Zr3Co4Ge4 (Immm)

The starting structure is a calculated one from the Alexandria database (agm002205778).

VASP relaxed the cell in r2SCAN, with PBE PAW potentials (Co, Ge_d, Zr_sv), a 500 eV cutoff, Gaussian smearing of 0.1 eV. A copy was also relaxed with PBEsol (GPAW) and the machine-learned potential PET-OMat-S.

Computing times, on virtual CPUs of a shared Intel Xeon server
Method | k-points | One run
r2SCAN (VASP) | 8×8×8 | not given
r2SCAN (GPAW) | 8×8×8 | 26 min on 8 CPUs
PBEsol (GPAW) | 8×8×8 | 5.8 min on 8 CPUs
MS-PBEl (VASP) | 8×8×8 | not given
PET-OMat-S | n/a | under 1 s on 1 CPU
One run is the wall time to compute the 11-atom cell from scratch, at fixed geometry with those k-points, plus any analysis of its bands, orbitals and charges, which differs between methods.

The properties listed below are for a state with no moment on Co. The density of states is a broadened average over interpolated bands, and can be 20% or more from the value at the Fermi level itself.

data_Zr3Co4Ge4
_symmetry_space_group_name_H-M 'Immm'
_symmetry_Int_Tables_number 71
_cell_length_a 3.827
_cell_length_b 6.584
_cell_length_c 12.893
_cell_angle_alpha 90
_cell_angle_beta 90
_cell_angle_gamma 90
loop_
_atom_site_label
_atom_site_fract_x
_atom_site_fract_y
_atom_site_fract_z
Co1 0 0.2991 0.3224
Ge1 0 0.2 0.5
Ge2 0 0 0.2144
Zr1 0 0 0
Zr2 0 0.5 0.1297

Property | r2SCAN | PBEsol | PET-OMat-S
Formation energy (eV/atom) | −0.600 | −0.719 | −0.651
Volume per atom (Å³) | 14.77 | 14.56 | 15.05
Bulk modulus (GPa) | n/a | n/a | 158
Density of states within 0.4 eV of E_F (states/eV per atom) | 0.68 | 0.74 | n/a

It has no band gap in r2SCAN, and the states at the Fermi level are mainly Co d.

At 0 K, PET-OMat-S finds it unstable, with imaginary vibration in a supercell of 44 atoms (down to 33i cm⁻¹).